Relaxed structures: NaCl

One point defect at a time was put into NaCl: Na vacancy; Cl vacancy; Cu interstitial. The perfect cell has 32 atoms. Its lattice was held, and the atoms relaxed.

A neutral Cu interstitial in NaCl (Fm-3m), 32-atom cell, relaxed in PBEsol (GPAW):
{"group": "I-43m", "cell": {"a": 11.19}, "sites": [["Cl", "8c", 0.1255, 0.1255, 0.1255], ["Cl", "24g", 0.1197, 0.3735, 0.3735], ["Cu", "2a", 0, 0, 0], ["Na", "8c", 0.1417, 0.1417, 0.8583], ["Na", "24g", 0.1226, 0.1226, 0.3746]]}
